Relaxed structures: SrRhZn

In SrRhZn, every Rh atom was replaced by Ir or Au. Each began in the structure of SrRhZn, and the atoms and the lattice relaxed within its symmetry.

SrRhZn (Imma), relaxed in PBEsol (our DFT code):
{"group": "Imma", "cell": {"a": 5.437, "b": 5.73, "c": 7.334}, "sites": [["Rh", "4a", 0, 0, 0], ["Sr", "4e", 0, 0.25, 0.6349], ["Zn", "4c", 0.25, 0.25, 0.25]]}

SrRhZn (Imma), relaxed in optB86b-vdW (VASP):
{"group": "Imma", "cell": {"a": 5.471, "b": 5.784, "c": 7.414}, "sites": [["Rh", "4a", 0, 0, 0], ["Sr", "4e", 0, 0.25, 0.6339], ["Zn", "4c", 0.25, 0.25, 0.25]]}

SrIrZn (Imma), relaxed in PBEsol (our DFT code):
{"group": "Imma", "cell": {"a": 5.425, "b": 5.645, "c": 7.423}, "sites": [["Ir", "4a", 0, 0, 0], ["Sr", "4e", 0, 0.25, 0.6339], ["Zn", "4c", 0.25, 0.25, 0.25]]}

SrIrZn (Imma), relaxed in optB86b-vdW (VASP):
{"group": "Imma", "cell": {"a": 5.46, "b": 5.714, "c": 7.487}, "sites": [["Ir", "4a", 0, 0, 0], ["Sr", "4e", 0, 0.25, 0.6333], ["Zn", "4c", 0.25, 0.25, 0.25]]}

SrAuZn (Imma), relaxed in PBEsol (our DFT code):
{"group": "Imma", "cell": {"a": 5.508, "b": 5.904, "c": 7.957}, "sites": [["Au", "4a", 0, 0, 0], ["Sr", "4e", 0, 0.25, 0.6245], ["Zn", "4c", 0.25, 0.25, 0.25]]}

SrAuZn (Imma), relaxed in optB86b-vdW (VASP):
{"group": "Imma", "cell": {"a": 5.516, "b": 6.01, "c": 8.041}, "sites": [["Au", "4a", 0, 0, 0], ["Sr", "4e", 0, 0.25, 0.6236], ["Zn", "4c", 0.25, 0.25, 0.25]]}

SrAuZn (Imma), held on the lattice of SrRhZn, relaxed in r2SCAN (our DFT code):
{"group": "Imma", "cell": {"a": 5.49, "b": 5.812, "c": 7.383}, "sites": [["Au", "4a", 0, 0, 0], ["Sr", "4e", 0, 0.25, 0.6265], ["Zn", "4c", 0.25, 0.25, 0.25]]}

SrAuZn (Imma), held on the lattice of SrRhZn, relaxed in PBEsol (our DFT code):
{"group": "Imma", "cell": {"a": 5.437, "b": 5.73, "c": 7.334}, "sites": [["Au", "4a", 0, 0, 0], ["Sr", "4e", 0, 0.25, 0.6262], ["Zn", "4c", 0.25, 0.25, 0.25]]}

SrAuZn (Imma), held on the lattice of SrRhZn, relaxed in optB86b-vdW (VASP):
{"group": "Imma", "cell": {"a": 5.471, "b": 5.783, "c": 7.413}, "sites": [["Au", "4a", 0, 0, 0], ["Sr", "4e", 0, 0.25, 0.6259], ["Zn", "4c", 0.25, 0.25, 0.25]]}
